Relaxed structures: YRhAu2

One point defect at a time was put into YRhAu2: Au-on-Rh antisite; Y-on-Au antisite; Rh interstitial. The perfect cell has 36 atoms. Its lattice was held, and the atoms relaxed.

YRhAu2 (I4/mmm), relaxed in PBEsol:
{"group": "I4/mmm", "cell": {"a": 3.982, "c": 8.912}, "sites": [["Au", "4d", 0, 0.5, 0.25], ["Rh", "2b", 0, 0, 0.5], ["Y", "2a", 0, 0, 0]]}

A neutral Au-on-Rh antisite in YRhAu2 (I4/mmm), 36-atom cell, relaxed in r2SCAN:
{"group": "I4/mmm", "cell": {"a": 12.029, "c": 9.041}, "sites": [["Au", "2a", 0, 0, 0], ["Au", "4d", 0, 0.5, 0.25], ["Au", "16k", 0.1662, 0.3338, 0.25], ["Au", "16n", 0, 0.168, 0.2505], ["Rh", "8h", 0.165, 0.165, 0.5], ["Rh", "8i", 0, 0.3323, 0], ["Y", "2b", 0, 0, 0.5], ["Y", "8h", 0.1726, 0.1726, 0], ["Y", "8j", 0, 0.3334, 0.5]]}

A neutral Au-on-Rh antisite in YRhAu2 (I4/mmm), 36-atom cell, relaxed in PBEsol:
{"group": "I4/mmm", "cell": {"a": 11.947, "c": 8.912}, "sites": [["Au", "2b", 0, 0, 0.5], ["Au", "4d", 0, 0.5, 0.25], ["Au", "16k", 0.1662, 0.3338, 0.25], ["Au", "16n", 0, 0.1679, 0.2498], ["Rh", "8h", 0.165, 0.165, 0], ["Rh", "8j", 0, 0.3325, 0.5], ["Y", "2a", 0, 0, 0], ["Y", "8h", 0.1723, 0.1723, 0.5], ["Y", "8i", 0, 0.3333, 0]]}

A neutral Y-on-Au antisite in YRhAu2 (I4/mmm), 36-atom cell, relaxed in r2SCAN:
{"group": "I-4m2", "cell": {"a": 12.029, "c": 9.041}, "sites": [["Au", "2a", 0, 0, 0], ["Au", "8g", 0.1655, 0.1655, 0], ["Au", "8g", 0.1694, 0.1694, 0.5], ["Au", "8i", 0, 0.3299, 0.4972], ["Au", "8i", 0, 0.3376, 0.0028], ["Rh", "2c", 0, 0.5, 0.25], ["Rh", "8h", 0.1668, 0.3332, 0.75], ["Rh", "8i", 0, 0.157, 0.2544], ["Y", "2b", 0, 0, 0.5], ["Y", "2d", 0, 0.5, 0.75], ["Y", "8h", 0.1669, 0.3331, 0.25], ["Y", "8i", 0, 0.1771, 0.761]]}

A neutral Y-on-Au antisite in YRhAu2 (I4/mmm), 36-atom cell, relaxed in PBEsol:
{"group": "I-4m2", "cell": {"a": 11.947, "c": 8.912}, "sites": [["Au", "2c", 0, 0.5, 0.25], ["Au", "8h", 0.1653, 0.3347, 0.25], ["Au", "8h", 0.1697, 0.3303, 0.75], ["Au", "8i", 0, 0.1632, 0.2523], ["Au", "8i", 0, 0.1696, 0.7475], ["Rh", "2b", 0, 0, 0.5], ["Rh", "8g", 0.1669, 0.1669, 0], ["Rh", "8i", 0, 0.3419, 0.5044], ["Y", "2a", 0, 0, 0], ["Y", "2d", 0, 0.5, 0.75], ["Y", "8g", 0.1668, 0.1668, 0.5], ["Y", "8i", 0, 0.3237, 0.0099]]}

A neutral Rh interstitial in YRhAu2 (I4/mmm), 36-atom cell, relaxed in r2SCAN:
{"group": "I4mm", "cell": {"a": 12.029, "c": 9.041}, "sites": [["Au", "4b", 0, 0.5, 0.4099], ["Au", "8d", 0, 0.1824, 0.889], ["Au", "8d", 0, 0.1825, 0.4307], ["Au", "16e", 0.1671, 0.3329, 0.9099], ["Rh", "2a", 0, 0, 0.0356], ["Rh", "2a", 0, 0, 0.2844], ["Rh", "8c", 0.1691, 0.1691, 0.6599], ["Rh", "8d", 0, 0.33, 0.1599], ["Y", "2a", 0, 0, 0.6598], ["Y", "8c", 0.1638, 0.1638, 0.1599], ["Y", "8d", 0, 0.3435, 0.6599]]}

A neutral Rh interstitial in YRhAu2 (I4/mmm), 36-atom cell, relaxed in PBEsol:
{"group": "I4mm", "cell": {"a": 11.947, "c": 8.912}, "sites": [["Au", "4b", 0, 0.5, 0.0901], ["Au", "8d", 0, 0.1827, 0.5691], ["Au", "8d", 0, 0.1827, 0.1111], ["Au", "16e", 0.1671, 0.3328, 0.5901], ["Rh", "2a", 0, 0, 0.7149], ["Rh", "2a", 0, 0, 0.9654], ["Rh", "8c", 0.1693, 0.1693, 0.3401], ["Rh", "8d", 0, 0.3298, 0.8401], ["Y", "2a", 0, 0, 0.34], ["Y", "8c", 0.1633, 0.1633, 0.8401], ["Y", "8d", 0, 0.3436, 0.3401]]}
